Relaxed structures: HfZrO4

Films of HfZrO4 with (100) faces were cut to different thicknesses. Each has the bulk's composition, and bare surfaces. Indices refer to the conventional cell of the ordered crystal (Pmmn). On the tetragonal axes of the simpler crystal in which Zr and Hf aren't told apart, (100) is of the type {100}. The in-plane lattice was held at the bulk's, and all atoms relaxed.

The (100) surface of HfZrO4 (Pmmn), 5.4 Å film, relaxed in PBEsol (VASP):
18
Lattice="3.5693 0 0 0 10.308 0 0 0 16.569" pbc="T T F"
O 0 4.928 6.433
O 0 10.079 6.383
O 0 2.489 6.552
O 0 7.62 6.557
Hf 1.785 3.873 6.681
Zr 1.785 9.006 6.653
O 1.785 0.046 8.284
Zr 0 1.357 8.284
O 1.785 2.654 8.284
O 1.785 5.207 8.284
Hf 0 6.507 8.284
O 1.785 7.76 8.284
Hf 1.785 3.873 9.888
Zr 1.785 9.006 9.916
O 0 2.489 10.017
O 0 7.62 10.012
O 0 4.928 10.136
O 0 10.079 10.186

The (100) surface of HfZrO4 (Pmmn), 7.1 Å film, relaxed in PBEsol (VASP):
24
Lattice="3.5693 0 0 0 10.308 0 0 0 18.3534" pbc="T T F"
O 0 0.373 6.322
O 0 3.136 6.4
O 0 5.524 6.377
O 0 8.258 6.411
Zr 1.785 9.528 6.745
Hf 1.785 4.398 6.776
Zr 0 1.759 7.851
Hf 0 6.914 7.88
O 1.785 0.641 8.149
O 1.785 5.811 8.162
O 1.785 3.134 8.324
O 1.785 8.263 8.324
O 0 2.045 10.029
O 0 7.174 10.029
O 0 4.497 10.192
O 0 9.667 10.204
Hf 1.785 3.394 10.473
Zr 1.785 8.549 10.503
Zr 0 0.78 11.609
Hf 0 5.91 11.577
O 1.785 2.05 11.943
O 1.785 4.784 11.976
O 1.785 7.172 11.954
O 1.785 9.935 12.031
